La4Cu2O (I4/mmm)

The starting structure is a calculated one from the Alexandria database (agm001079988).

Structure relaxed by PBEsol in our DFT code. Relaxed separately: the hybrid HSE06 (our DFT code), optB86b-vdW+U (VASP; U = 5.2 eV on Cu d) and the machine-learned potential MACE-MPA-0.

Computing times, on virtual CPUs of a shared AMD EPYC server
Method | k-points | One run
PBEsol (our DFT code) | 8×8×8 | 38 s on 1 CPU
optB86b-vdW+U (VASP) | 8×8×8 | not given
r2SCAN (our DFT code) | 8×8×8 | 48 s on 1 CPU
HSE12s (our DFT code) | 7×7×7 | 48 s on 8 CPUs
HSE06 (our DFT code) | 7×7×7 | 38 s on 8 CPUs
MACE-MPA-0 | n/a | under 1 s on 1 CPU
One run is the wall time to compute the 7-atom cell from scratch, at fixed geometry with those k-points, plus any analysis of its bands, orbitals and charges, which differs between methods.

HSE06 tends to make a metal's bands too wide and its moments too large, so a GGA is often nearer to measurement. The density of states is a broadened average over interpolated bands, and can be 20% or more from the value at the Fermi level itself.

data_La4Cu2O
_symmetry_space_group_name_H-M 'I4/mmm'
_symmetry_Int_Tables_number 139
_cell_length_a 4.915
_cell_length_b 4.915
_cell_length_c 14.207
_cell_angle_alpha 90
_cell_angle_beta 90
_cell_angle_gamma 90
loop_
_atom_site_label
_atom_site_fract_x
_atom_site_fract_y
_atom_site_fract_z
O1 0 0 0
Cu1 0 0 0.38
La1 0 0.5 0
La2 0 0 0.1873

Property | PBEsol | HSE06 | optB86b-vdW+U | MACE-MPA-0
Formation energy (eV/atom) | −0.838 | −0.889 | n/a | −0.893
Volume per atom (Å³) | 24.52 | 25.81 | 25.14 | 25.58
Bulk modulus (GPa) | 67 | 60 | n/a | 55
Density of states at E_F (states/eV per atom) | 0.81 | 0.67 | 0.84 | n/a
Shear modulus (GPa) | 22 | 23 | n/a | 23
Debye temperature from elasticity (K) | 210 | 213 | n/a | 211
Highest phonon at Γ (cm⁻¹) | 354 | 331 | n/a | 241

It has no band gap in PBEsol, and the states at the Fermi level are mainly La d. It has none in HSE12s or HSE06 either.

At 0 K, HSE06 finds no imaginary vibration at the zone centre, though MACE-MPA-0 finds a vibration that is very soft or unstable.